Relaxed structures: ScAsTe

One point defect at a time was put into ScAsTe: As-on-Sc antisite; Te vacancy; Sc interstitial. The perfect cell has 24 atoms. Its lattice was held, and the atoms relaxed.

ScAsTe (P4/nmm), relaxed in r2SCAN:
{"group": "P4/nmm", "origin": 2, "cell": {"a": 3.91, "c": 8.77}, "sites": [["As", "2a", 0.25, 0.75, 0], ["Sc", "2c", 0.25, 0.25, 0.2487], ["Te", "2c", 0.25, 0.25, 0.6302]]}

ScAsTe (P4/nmm), relaxed in PBEsol:
{"group": "P4/nmm", "origin": 2, "cell": {"a": 3.88, "c": 8.506}, "sites": [["As", "2a", 0.25, 0.75, 0], ["Sc", "2c", 0.25, 0.25, 0.2512], ["Te", "2c", 0.25, 0.25, 0.6266]]}

A neutral As-on-Sc antisite in ScAsTe (P4/nmm), 24-atom cell, relaxed in r2SCAN:
{"group": "I4mm", "cell": {"a": 7.821, "c": 17.54}, "sites": [["As", "2a", 0, 0, 0.1665], ["As", "8d", 0, 0.2562, 0], ["As", "8d", 0, 0.258, 0.495], ["Sc", "2a", 0, 0, 0.6147], ["Sc", "4b", 0, 0.5, 0.1219], ["Sc", "8c", 0.2455, 0.2455, 0.874], ["Te", "2a", 0, 0, 0.3192], ["Te", "2a", 0, 0, 0.8127], ["Te", "4b", 0, 0.5, 0.313], ["Te", "8c", 0.2464, 0.2464, 0.6853]]}

A neutral As-on-Sc antisite in ScAsTe (P4/nmm), 24-atom cell, relaxed in PBEsol:
{"group": "I4mm", "cell": {"a": 7.761, "c": 17.012}, "sites": [["As", "2a", 0, 0, 0.1578], ["As", "8d", 0, 0.2522, 0.0002], ["As", "8d", 0, 0.2535, 0.496], ["Sc", "2a", 0, 0, 0.6201], ["Sc", "4b", 0, 0.5, 0.1236], ["Sc", "8c", 0.247, 0.247, 0.8724], ["Te", "2a", 0, 0, 0.3178], ["Te", "2a", 0, 0, 0.809], ["Te", "4b", 0, 0.5, 0.3115], ["Te", "8c", 0.2478, 0.2478, 0.6876]]}

A neutral Te vacancy in ScAsTe (P4/nmm), 24-atom cell, relaxed in r2SCAN:
{"group": "I4mm", "cell": {"a": 7.821, "c": 17.54}, "sites": [["As", "8d", 0, 0.2417, 0.4975], ["As", "8d", 0, 0.2448, 0.9996], ["Sc", "2a", 0, 0, 0.1199], ["Sc", "2a", 0, 0, 0.6258], ["Sc", "4b", 0, 0.5, 0.1228], ["Sc", "8c", 0.2378, 0.2378, 0.8785], ["Te", "2a", 0, 0, 0.8115], ["Te", "4b", 0, 0.5, 0.3145], ["Te", "8c", 0.2431, 0.2431, 0.188]]}

A neutral Te vacancy in ScAsTe (P4/nmm), 24-atom cell, relaxed in PBEsol:
{"group": "I4mm", "cell": {"a": 7.761, "c": 17.012}, "sites": [["As", "8d", 0, 0.2442, 0.4979], ["As", "8d", 0, 0.247, 0.9996], ["Sc", "2a", 0, 0, 0.1215], ["Sc", "2a", 0, 0, 0.6273], ["Sc", "4b", 0, 0.5, 0.124], ["Sc", "8c", 0.2398, 0.2398, 0.8763], ["Te", "2a", 0, 0, 0.8107], ["Te", "4b", 0, 0.5, 0.312], ["Te", "8c", 0.2431, 0.2431, 0.19]]}

A neutral Sc interstitial in ScAsTe (P4/nmm), 24-atom cell, relaxed in r2SCAN:
{"group": "I4mm", "cell": {"a": 7.821, "c": 17.54}, "sites": [["As", "8d", 0, 0.2511, 0.7499], ["As", "8d", 0, 0.2871, 0.2405], ["Sc", "2a", 0, 0, 0.1213], ["Sc", "2a", 0, 0, 0.2996], ["Sc", "2a", 0, 0, 0.6295], ["Sc", "4b", 0, 0.5, 0.1163], ["Sc", "8c", 0.2409, 0.2409, 0.8745], ["Te", "2a", 0, 0, 0.4478], ["Te", "2a", 0, 0, 0.9379], ["Te", "4b", 0, 0.5, 0.4342], ["Te", "8c", 0.2498, 0.2498, 0.0633]]}

A neutral Sc interstitial in ScAsTe (P4/nmm), 24-atom cell, relaxed in PBEsol:
{"group": "I4mm", "cell": {"a": 7.761, "c": 17.012}, "sites": [["As", "8d", 0, 0.2493, 0.7494], ["As", "8d", 0, 0.2853, 0.2401], ["Sc", "2a", 0, 0, 0.1215], ["Sc", "2a", 0, 0, 0.3024], ["Sc", "2a", 0, 0, 0.6275], ["Sc", "4b", 0, 0.5, 0.1153], ["Sc", "8c", 0.2423, 0.2423, 0.8753], ["Te", "2a", 0, 0, 0.4531], ["Te", "2a", 0, 0, 0.9391], ["Te", "4b", 0, 0.5, 0.4352], ["Te", "8c", 0.2491, 0.2491, 0.0615]]}
